InAl2N2Sb (P3m1)

This crystal was built from InAl2N2P (P3m1; itself made from AlN by substitution) by replacing P by Sb.

The geometry is from r2SCAN (VASP, 520 eV cutoff) under symmetry constraints. Single-point runs followed with RPA@r2SCAN (VASP). Values from PBEsol (VASP) and the machine-learned potential PET-OMAD-S follow a separate relaxation.

Computing times, on virtual CPUs of a shared Intel Xeon server
Method | k-points | One run
r2SCAN (VASP) | 13×13×4 | not given
r2SCAN (GPAW) | 13×13×4 | 4.9 min on 8 CPUs
PBEsol (VASP) | 13×13×4 | not given
MS1 (VASP) | 13×13×4 | not given
revTPSS (VASP) | 13×13×4 | not given
HSE06 (VASP) | 10×10×4 | not given
RPA@r2SCAN (VASP) | n/a | not given
PET-OMAD-S | n/a | under 1 s on 1 CPU
One run is the wall time to compute the 6-atom cell from scratch, at fixed geometry with those k-points, plus any analysis of its bands, orbitals and charges, which differs between methods. HSE06 (VASP) takes its exact exchange from every second k-point along each axis. The RPA's time for a cell covers about twenty starts of its program, on the primitive cell and several k-meshes, which count as one run.

An atom moved by 0.8 Å as the cell relaxed, so its bonds may not be those that it was built with. The cell's proportions changed by 37% as it relaxed. A machine-learned potential finds that this structure, once disturbed, distorts and gains at least 49 meV per atom. The RPA's numerical error is about 5 meV per atom in a crystal with a clear gap and 15 in one without, or at times three times that, so it doesn't resolve smaller differences. The density of states is a broadened average over interpolated bands, and can be 20% or more from the value at the Fermi level itself.

The crystal is trigonal (P3m1). Its primitive cell in extended XYZ format, in Å:
6
Lattice="3.2396 0 0 -1.6198 2.8056 0 0 0 11.9272" pbc="T T T"
N 1.62 0.935 11.369
N 0 0 2.558
Al 1.62 0.935 9.505
Al 0 1.87 3.136
Sb 0 1.87 5.862
In 0 0 0.37

At 0 K, PET-OMAD-S finds it unstable against strain.

Property | r2SCAN | PBEsol | RPA@r2SCAN | PET-OMAD-S
Formation energy (eV/atom) | −0.264 | −0.218 | −0.242 | −0.221
Volume per atom (Å³) | 18.07 | 16.94 | n/a | 16.93
Density of states at E_F (states/eV per atom) | 0.20 | 0.23 | n/a | n/a

It has no band gap in r2SCAN, and the states at the Fermi level are mainly Sb p, Al s and Al p. It has none in HSE06 either.